TaRuIrAl (Pmmm)

TaRuIrAl was built from TaRuIrCo (Pmmm) by replacing Co by Al.

Method
Our DFT code relaxed the cell in r2SCAN, with our DFT code's soft PAW datasets, plane waves to 500 eV, Gaussian smearing of 0.1 eV. A copy was also relaxed with PBEsol (our DFT code).

Computing times, on virtual CPUs of a shared AMD EPYC server
Method | k-points | One run
r2SCAN (our DFT code) | 10×10×10 | 46 s on 1 CPU
PBEsol (our DFT code) | 10×10×10 | 31 s on 1 CPU
SCAN+rVV10 (VASP) | 10×10×10 | not given
LAK (VASP) | 10×10×10 | not given
HSE06 (our DFT code) | 8×8×8 | 68 s on 2 CPUs
HISS+SOC (our DFT code) | 8×8×8 | 2.4 min on 8 CPUs
One run is the wall time to compute the 4-atom cell from scratch, at fixed geometry with those k-points, plus any analysis of its bands, orbitals and charges, which differs between methods.

The cell's proportions changed by 23% as it relaxed. The plasma energy is the unscreened one, from the bands' slopes on the Fermi surface, which was sampled on a fine grid of its own, and not on the k-mesh. It is not the plasmon's energy, which is shifted by transitions between bands. Among metals that have been measured, Drude fits to optical data mostly come within 10% of such values for simple and noble metals. They are up to about 40% lower for transition metals and their compounds, and lower still for strongly correlated ones. The mean over directions is a root mean square. Spin-orbit coupling can matter with Ir and Ta: in tests on metals with 5d elements, it lowered the plasma energy by 5% typically and 17% at most. The product ρλ of resistivity and mean free path follows from the Fermi surface alone, which was sampled on a fine grid of its own, and not on the k-mesh. It assumes one mean free path λ for all electrons, and gives neither ρ nor λ by itself. The smaller it is, the less resistivity a thin film's or wire's surfaces add. As a guide to real films it is rough: among metals that have been measured, fits to resistivity against thickness match it for some, and are larger for most, at times tenfold. The mean over directions is a harmonic one. Spin-orbit coupling can matter with Ir and Ta: in tests on W and Pt, it raised ρλ by 10 to 25%.

Properties
Property | r2SCAN | PBEsol
Formation energy (eV/atom) | −0.695 | −0.605
Volume per atom (Å³) | 14.80 | 14.64
Drude plasma energy (mean over directions), in eV | 4.85 | 4.89
Resistivity times mean free path, ρλ (mean over directions), in 10⁻¹⁶ Ω m² | 12.32 | 11.82

It has no band gap in r2SCAN, and the states at the Fermi level are mainly Ta d and Ru d. It has none in HSE06 or HISS+SOC either.

Stability
At 0 K, PBEsol finds an imaginary vibration in a supercell of 256 atoms, which may only come from too few k-points.

Structure
The crystal is orthorhombic (Pmmm). Its primitive cell in fractional coordinates:
a, b, c = 3.369, 4.151, 4.234 Å; α, β, γ = 90°, 90°, 90°
Al 0 0.5 0.5
Ru 0.5 0.5 0
Ta 0 0 0
Ir 0.5 0 0.5